Relaxed structures: Ir4Pt

Films of Ir4Pt with (110) faces were cut to different thicknesses. Each has the bulk's composition, and bare surfaces. Indices refer to the conventional cell of the ordered crystal (I4/m). On the cubic axes of the simpler crystal in which Ir and Pt aren't told apart, (110) is of the type {210}. The in-plane lattice was held at the bulk's, and all atoms relaxed.

Ir4Pt (I4/m), relaxed in PBEsol (VASP):
{"group": "I4/m", "cell": {"a": 6.089, "c": 3.847}, "sites": [["Ir", "8h", 0.0979, 0.3023, 0], ["Pt", "2b", 0, 0, 0.5]]}

The (110) surface of Ir4Pt (I4/m), 4.3 Å film, relaxed in PBEsol (VASP):
5
Lattice="3.8466 0 0 -1.9233 4.3052 0 0 0 16.4457" pbc="T T F"
Ir 1.923 0.885 6.69
Ir 0 2.573 7.317
Pt 0 0 8.223
Ir 1.923 1.732 9.129
Ir 0 3.42 9.755

The (110) surface of Ir4Pt (I4/m), 8.6 Å film, relaxed in PBEsol (VASP):
10
Lattice="3.8466 0 0 -1.9233 4.3052 0 0 0 20.751" pbc="T T F"
Ir 1.923 0.898 6.656
Ir 0 2.54 7.379
Pt 1.923 4.237 8.142
Ir 1.923 1.727 9.121
Ir 0 3.45 9.975
Ir 0 0.855 10.776
Ir 1.923 2.578 11.63
Pt 1.923 0.068 12.609
Ir 0 1.766 13.372
Ir 1.923 3.407 14.095

The (110) surface of Ir4Pt (I4/m), 12.9 Å film, relaxed in PBEsol (VASP):
15
Lattice="3.8466 0 0 -1.9233 4.3052 0 0 0 25.0562" pbc="T T F"
Ir 1.923 0.879 6.68
Ir 0 2.546 7.369
Pt 1.923 4.236 8.151
Ir 1.923 1.732 9.124
Ir 0 3.451 9.962
Ir 0 0.884 10.777
Ir 1.923 2.584 11.654
Pt 1.923 0 12.528
Ir 0 1.721 13.402
Ir 1.923 3.422 14.279
Ir 1.923 0.854 15.094
Ir 0 2.574 15.932
Pt 0 0.07 16.905
Ir 1.923 1.759 17.687
Ir 0 3.426 18.376
